Relaxed structures: BaCuSi2P3

In BaCuSi2P3, one Cu atom in 6 was replaced by Ni or Ag. All runs used one cell of 42 atoms, in which the atoms and the lattice relaxed.

BaCuSi2P3 (P21/m), relaxed in PBEsol:
{"group": "P2_1/m", "cell": {"a": 4.459, "b": 10.096, "c": 6.841, "beta": 109.01}, "sites": [["Ba", "2e", 0.2293, 0.75, 0.999], ["Cu", "2e", 0.1424, 0.25, 0.5823], ["P", "2e", 0.4353, 0.25, 0.3597], ["P", "4f", 0.1331, 0.0543, 0.7622], ["Si", "4f", 0.2967, 0.5602, 0.5307]]}

Ni substituting for Cu in BaCuSi2P3 (P21/m), 1 in 6, relaxed in r2SCAN (doubtful: the result may have an error that comes from the set-up or the analysis):
42
Lattice="-6.7754 0 -6.5649 -6.7646 0 6.5617 0 10.1965 0" pbc="T T T"
P -5.695 0.571 -4.943
P -5.695 4.527 -4.943
Cu -5.136 2.549 -3.88
P -7.78 7.647 -3.926
Si -4.457 5.734 -3.49
Si -4.457 9.56 -3.49
Si -8.851 5.736 -3.403
Si -8.851 9.558 -3.403
Si -6.903 0.624 -3.022
Si -6.903 4.474 -3.022
Ni -5.688 7.647 -2.804
P -3.339 2.549 -2.437
P -7.832 2.549 -2.335
P -10.234 5.656 -1.607
P -5.66 5.67 -1.561
P -10.234 9.639 -1.607
P -5.66 9.624 -1.561
Ba -1.003 2.549 -0.092
Ba -7.999 7.647 -0.1
Ba -10.07 2.549 -0.029
Ba -5.486 2.549 -0.02
Ba -12.578 7.647 0.088
Ba -3.463 7.647 0.08
P -7.925 0.547 1.585
P -3.285 0.531 1.633
P -7.925 4.552 1.585
P -3.285 4.567 1.633
P -10.257 7.647 2.365
P -5.744 7.647 2.366
Cu -7.377 2.549 2.636
Cu -2.762 2.549 2.677
Si -6.649 5.705 3.053
Si -6.649 9.59 3.053
Si -9.221 0.589 3.443
Si -4.662 0.596 3.435
Si -9.221 4.509 3.443
Si -4.662 4.502 3.435
Cu -8.478 7.647 3.842
Cu -4.035 7.647 3.907
P -5.575 2.549 4.086
P -7.939 5.651 4.917
P -7.939 9.644 4.917

Ni substituting for Cu in BaCuSi2P3 (P21/m), 1 in 6, relaxed in PBEsol (doubtful: the result may have an error that comes from the set-up or the analysis):
42
Lattice="-6.6632 0 -6.4007 -6.6511 0 6.3962 0 10.1146 0" pbc="T T T"
P -5.629 0.559 -4.885
P -5.629 4.498 -4.885
P -7.6 7.586 -3.859
Cu -5.221 2.529 -3.715
Si -4.39 5.71 -3.434
Si -4.39 9.462 -3.434
Si -8.721 5.715 -3.327
Si -8.721 9.457 -3.327
Si -6.777 0.614 -2.915
Si -6.777 4.444 -2.915
Ni -5.568 7.586 -2.74
Cu -10.486 7.586 -2.65
P -3.339 2.529 -2.38
P -7.752 2.529 -2.245
P -10.065 5.607 -1.489
P -5.521 5.619 -1.451
P -10.065 9.565 -1.489
P -5.521 9.553 -1.451
Ba -1.035 2.529 -0.059
Ba -7.817 7.586 -0.135
Ba -9.956 2.529 0.027
Ba -5.428 2.529 0.021
Ba -3.35 7.586 0.041
Ba -12.328 7.586 0.067
P -7.783 0.543 1.463
P -3.228 0.529 1.532
P -7.783 4.514 1.463
P -3.228 4.528 1.532
P -10.006 7.586 2.258
P -5.584 7.586 2.278
Cu -7.389 2.529 2.627
Cu -2.86 2.529 2.687
Si -6.546 5.668 2.956
Si -6.546 9.504 2.956
Si -9.062 0.587 3.344
Si -9.062 4.47 3.344
Si -4.564 0.606 3.364
Si -4.564 4.452 3.364
Cu -8.179 7.586 3.664
P -5.539 2.529 4.006
P -7.797 5.6 4.848
P -7.797 9.572 4.848

Ag substituting for Cu in BaCuSi2P3 (P21/m), 1 in 6, relaxed in r2SCAN:
42
Lattice="-6.8734 0 -6.5823 -6.8734 0 6.5897 0 10.2405 0" pbc="T T T"
P -5.678 0.561 -4.95
P -5.678 4.559 -4.95
P -8.265 7.68 -4.317
Cu -5.027 2.56 -3.958
Si -9.03 5.716 -3.504
Si -9.03 9.645 -3.504
Si -4.407 5.674 -3.442
Si -4.407 9.687 -3.442
Si -7.037 0.617 -3.128
Si -7.037 4.503 -3.128
Cu -10.915 7.68 -2.672
Ag -6.433 7.68 -2.655
P -7.955 2.56 -2.465
P -3.312 2.56 -2.412
P -5.726 5.521 -1.588
P -10.319 5.683 -1.636
P -10.319 9.678 -1.636
P -5.726 9.84 -1.588
Ba -10.129 2.56 -0.075
Ba -5.569 2.56 -0.053
Ba -0.979 2.56 -0.039
Ba -3.678 7.68 0.001
Ba -12.754 7.68 0.059
Ba -8.222 7.68 0.154
P -7.97 0.563 1.64
P -3.439 0.564 1.617
P -7.97 4.557 1.64
P -3.439 4.556 1.617
P -5.823 7.68 2.437
P -10.427 7.68 2.51
Cu -2.849 2.56 2.643
Cu -7.373 2.56 2.68
Si -6.71 5.723 3.126
Si -6.71 9.637 3.126
Si -9.277 0.617 3.489
Si -4.728 0.608 3.481
Si -9.277 4.504 3.489
Si -4.728 4.512 3.481
Cu -8.649 7.68 3.976
P -5.623 2.56 4.185
P -8.028 5.676 4.973
P -8.028 9.685 4.973

Ag substituting for Cu in BaCuSi2P3 (P21/m), 1 in 6, relaxed in PBEsol:
42
Lattice="-6.7458 0 -6.4634 -6.72 0 6.4438 0 10.1432 0" pbc="T T T"
P -5.557 0.555 -4.926
P -5.557 4.517 -4.926
P -8.068 7.607 -4.315
Cu -5.061 2.536 -3.801
Si -8.865 5.663 -3.486
Si -8.865 9.552 -3.486
Si -4.319 5.629 -3.39
Si -4.319 9.586 -3.39
Si -6.895 0.62 -3.083
Si -6.895 4.452 -3.083
Cu -10.508 7.607 -2.753
Ag -6.208 7.607 -2.722
P -7.862 2.536 -2.411
P -3.31 2.536 -2.299
P -10.091 5.628 -1.566
P -10.091 9.586 -1.566
P -5.631 5.482 -1.516
P -5.631 9.733 -1.516
Ba -3.559 7.607 -0.083
Ba -9.968 2.536 -0.048
Ba -5.53 2.536 -0.021
Ba -1.014 2.536 0.036
Ba -12.417 7.607 -0.026
Ba -7.984 7.607 0.09
P -7.813 0.559 1.545
P -3.399 0.559 1.509
P -7.813 4.513 1.545
P -3.399 4.512 1.509
P -5.633 7.607 2.34
P -10.131 7.607 2.404
Cu -7.363 2.536 2.711
Cu -2.967 2.536 2.674
Si -6.576 5.682 3.045
Si -6.576 9.533 3.045
Si -9.069 0.624 3.44
Si -4.623 0.611 3.428
Si -9.069 4.447 3.44
Si -4.623 4.461 3.428
Cu -8.283 7.607 3.787
P -5.56 2.536 4.153
P -7.843 5.623 4.938
P -7.843 9.592 4.938
